CoAg3Ti2Al2 (C222)

CoAg3Ti2Al2 was derived from CoAg3Al4 (C222; itself made from Al by substitution) by replacing 50% of the Al by Ti in an ordered pattern.

Structure relaxed by PBEsol in the program VASP. Also run on that structure: the hybrid HSE06 (VASP). Relaxed separately: the machine-learned potential MACE-MPA-0.

Computing times, on virtual CPUs of a shared Intel Xeon server
Method | k-points | One run
PBEsol (VASP) | 8×8×7 | not given
r2SCAN (VASP) | 8×8×7 | not given
TASK (VASP) | 8×8×7 | not given
HSE06 (VASP) | 8×8×6 | not given
MACE-MPA-0 | n/a | under 1 s on 1 CPU
PBEsol+DMFT (w2dynamics) | 8×8×6 | 13 min on 8 CPUs
One run is the wall time to compute the 8-atom cell from scratch, at fixed geometry with those k-points, plus any analysis of its bands, orbitals and charges, which differs between methods. HSE06 (VASP) takes its exact exchange from every second k-point along each axis. DMFT's k-points and times are for primitive cells, which can have fewer atoms, and one run covers its bands and all the iterations of its loop.

The cell's proportions changed by 25% as it relaxed. A machine-learned potential finds that this structure, once disturbed, distorts and gains at least 15 meV per atom. The properties listed below are for a state with no moment on Co. Optical values are for the mean permittivity over polarisations, from direct transitions, broadened by 0.1 eV or more, and lack excitons, local fields and phonons. They have a k-mesh of their own (12×12×10), which can leave them a few per cent off. Free electrons have Gaussian fillings of 0.2 eV here, and an assumed damping of 0.1 eV. In tests on known metals, the reflectance of orange or red light was typically 5 points off, but up to 30 in coloured ones such as copper and gold. In tests on known crystals, the index and extinction at 193 nm were typically 0.1 off, and at times 0.6. HSE06 tends to make a metal's bands too wide and its moments too large, so a GGA is often nearer to measurement. The density of states is a broadened average over interpolated bands, and can be 20% or more from the value at the Fermi level itself.

Property | Method and value
Formation energy (eV/atom) | PBEsol gives −0.065, MACE-MPA-0 gives −0.042
Volume per atom (Å³) | PBEsol gives 15.18, MACE-MPA-0 gives 15.69
Reflectance at 589 nm (%) | PBEsol gives 52.2
Refractive index at 589 nm | PBEsol gives 3.14
Extinction coefficient at 193 nm | PBEsol gives 2.20
Density of states within 0.4 eV of E_F (states/eV per atom) | PBEsol gives 0.67, HSE06 gives 0.37

It has no band gap in PBEsol, and the states at the Fermi level are mainly Ti d and Co d. It has none in HSE06 either. The force field EAM has no result, as it relaxes the crystal to another structure. Dynamical mean-field theory (PBEsol+DMFT in w2dynamics; U = 7.3 eV and J = 0.88 eV on Co d; U = 3.7 eV and J = 0.57 eV on Ti d) describes the paramagnet at 600 K. Such results depend on U and J. The paramagnet is a Fermi liquid. It has a mass enhancement of 1.4 and no large unscreened d moment.

At 0 K, MACE-MPA-0 finds it unstable, with imaginary vibration at the zone centre (down to 44i cm⁻¹).

The crystal is orthorhombic (C222). Its primitive cell in POSCAR format:
CoAg3Ti2Al2
1.0
3.0178 -3.4305 0
3.0178 3.4305 0
0 0 5.8664
Ti Al Co Ag
2 2 1 3
Direct
0 0.5 0.7098
0.5 0 0.2902
0.5 0.5 0
0 0 0
0 0 0.5
0 0.5 0.2246
0.5 0.5 0.5
0.5 0 0.7754